Relaxed structures: YScN2

One point defect at a time was put into YScN2: N vacancy; Y vacancy. The perfect cell has 28 atoms. Its lattice was held, and the atoms relaxed.

YScN2 (R-3m), relaxed in r2SCAN:
{"group": "R-3m", "cell": {"a": 3.326, "c": 16.288}, "sites": [["N", "6c", 0, 0, 0.2452], ["Sc", "3b", 0, 0, 0.5], ["Y", "3a", 0, 0, 0]]}

YScN2 (R-3m), relaxed in r2SCAN+rVV10:
{"group": "R-3m", "cell": {"a": 3.319, "c": 16.254}, "sites": [["N", "6c", 0, 0, 0.2451], ["Sc", "3b", 0, 0, 0.5], ["Y", "3a", 0, 0, 0]]}

A neutral N vacancy in YScN2 (R-3m), 28-atom cell, relaxed in r2SCAN:
{"group": "R3", "cell": {"a": 8.8, "c": 16.288}, "sites": [["N", "3a", 0, 0, 0.7551], ["N", "9b", 0.0452, 0.8086, 0.4215], ["N", "9b", 0.0491, 0.8092, 0.9116], ["N", "9b", 0.1413, 0.4286, 0.7552], ["N", "9b", 0.1433, 0.4266, 0.2451], ["Sc", "3a", 0, 0, 0.4995], ["Sc", "9b", 0.05, 0.7976, 0.1642], ["Sc", "9b", 0.1411, 0.4321, 0.5006], ["Y", "3a", 0, 0, 0.0019], ["Y", "9b", 0.0459, 0.8093, 0.6659], ["Y", "9b", 0.1369, 0.4225, 0.0021]]}

A neutral N vacancy in YScN2 (R-3m), 28-atom cell, relaxed in PBEsol:
{"group": "R3", "cell": {"a": 8.733, "c": 16.163}, "sites": [["N", "3a", 0, 0, 0.2447], ["N", "9b", 0.0452, 0.2379, 0.9115], ["N", "9b", 0.0505, 0.2405, 0.4217], ["N", "9b", 0.1418, 0.7117, 0.245], ["N", "9b", 0.1424, 0.716, 0.7552], ["Sc", "3a", 0, 0, 0.5006], ["Sc", "9b", 0.0425, 0.2346, 0.166], ["Sc", "9b", 0.1303, 0.7166, 0.5025], ["Y", "3a", 0, 0, 0.998], ["Y", "9b", 0.0479, 0.2445, 0.6646], ["Y", "9b", 0.1428, 0.7126, 0.0008]]}

A neutral N vacancy in YScN2 (R-3m), 28-atom cell, relaxed in r2SCAN+rVV10:
{"group": "R3", "cell": {"a": 8.781, "c": 16.254}, "sites": [["N", "3a", 0, 0, 0.2448], ["N", "9b", 0.0459, 0.2379, 0.9114], ["N", "9b", 0.05, 0.2401, 0.4216], ["N", "9b", 0.142, 0.712, 0.2451], ["N", "9b", 0.1425, 0.7158, 0.7551], ["Sc", "3a", 0, 0, 0.5005], ["Sc", "9b", 0.0427, 0.2348, 0.166], ["Sc", "9b", 0.1313, 0.7165, 0.5024], ["Y", "3a", 0, 0, 0.9982], ["Y", "9b", 0.0478, 0.244, 0.6647], ["Y", "9b", 0.1426, 0.7126, 0.0008]]}

A neutral Y vacancy in YScN2 (R-3m), 28-atom cell, spin-polarized, relaxed in r2SCAN:
{"group": "R-3", "cell": {"a": 8.8, "c": 16.288}, "sites": [["N", "6c", 0, 0, 0.2449], ["N", "18f", 0.0429, 0.8079, 0.4201], ["N", "18f", 0.0523, 0.7995, 0.9049], ["Sc", "3b", 0, 0, 0.5], ["Sc", "18f", 0.0494, 0.816, 0.1643], ["Y", "18f", 0.0519, 0.8065, 0.6668]]}

A neutral Y vacancy in YScN2 (R-3m), 28-atom cell, spin-polarized, relaxed in PBEsol (doubtful):
{"group": "R-3", "cell": {"a": 8.733, "c": 16.163}, "sites": [["N", "6c", 0, 0, 0.2443], ["N", "18f", 0.0431, 0.2349, 0.4202], ["N", "18f", 0.0517, 0.2536, 0.9052], ["Sc", "3b", 0, 0, 0.5], ["Sc", "18f", 0.0476, 0.2329, 0.1642], ["Y", "18f", 0.0522, 0.2459, 0.6664]]}

A neutral Y vacancy in YScN2 (R-3m), 28-atom cell, spin-polarized, relaxed in r2SCAN+rVV10:
{"group": "R-3", "cell": {"a": 8.781, "c": 16.254}, "sites": [["N", "6c", 0, 0, 0.2449], ["N", "18f", 0.0432, 0.2352, 0.4203], ["N", "18f", 0.0521, 0.2524, 0.905], ["Sc", "3b", 0, 0, 0.5], ["Sc", "18f", 0.0494, 0.2334, 0.1643], ["Y", "18f", 0.052, 0.2455, 0.6668]]}
